Computed properties of Sc2AlP3 (C222)

Sc2AlP3 was modelled from Ga2AlN3 (C2221; itself made from GaN by substitution) by rearranging the Al and Ga atoms into a pattern of space group C222, then replacing N by P, then replacing Ga by Sc.

Method
VASP relaxed the cell in HSE06, with PBE PAW potentials (Al, P, Sc_sv), a 450 eV cutoff, Gaussian smearing of 0.02 eV, 25% exact exchange screened at 0.2 1/Å, and energies, forces and stresses corrected to twice the k-points along each axis by r2SCAN's change. A copy was also relaxed with r2SCAN (VASP) and the machine-learned potential PET-OMAD-S.

Computing times, on virtual CPUs of a shared Intel Xeon server
Method | k-points | One run
HSE06 (VASP) | 3×3×3 | 13 min on 16 CPUs
r2SCAN (VASP) | 5×5×4 | 3.8 min on 4 CPUs
r2SCAN+rVV10 (VASP) | 5×5×4 | 11 min on 2 CPUs
TASK (VASP) | 5×5×4 | 8.9 min on 1 CPU
DD-r2SCANH (VASP) | 3×3×3 | 7.3 min on 16 CPUs
PET-OMAD-S | n/a | under 1 s on 1 CPU
One run is the wall time to compute the 12-atom cell from scratch, at fixed geometry with those k-points, plus any analysis of its bands, orbitals and charges, which differs between methods. One run of DD-r2SCANH (VASP) leaves out the run for its permittivity. Semilocal runs correct the energies, forces and stresses of HSE06 (VASP) for a coarse k-mesh, and a single run's time leaves them out.

The formation energy's elemental references include orthorhombic P. The HSE06 k-mesh is coarse, which can put its gap about 0.05 eV off.

Properties
Property | HSE06 | r2SCAN | PET-OMAD-S
Band gap (eV) | 2.28 | 1.81 | n/a
Formation energy (eV/atom) | −0.945 | −0.962 | −0.765
Volume per atom (Å³) | 24.14 | 24.17 | 23.71
Bulk modulus (GPa) | n/a | n/a | 73

In HSE06 the gap is indirect; the conduction edge is mainly Sc d.

Stability
At 0 K, PET-OMAD-S finds no imaginary vibration in a supercell of 24 atoms.

Structure
The crystal is orthorhombic (C222). Its primitive cell in POSCAR format:
Sc2AlP3
1.0
2.878 -8.5839 0
2.878 8.5839 0
0 0 5.8634
P Al Sc
6 2 4
Direct
0.0802 0.4095 0.9687
0.4061 0.0577 0.983
0.7544 0.7614 0.983
0.5802 0.9095 0.5182
0.9321 0.5837 0.504
0.2284 0.2354 0.504
0.9103 0.0795 0.7435
0.2502 0.7396 0.7435
0.0802 0.9095 0.2435
0.5802 0.4095 0.7435
0.4111 0.5787 0.2435
0.7493 0.2404 0.2435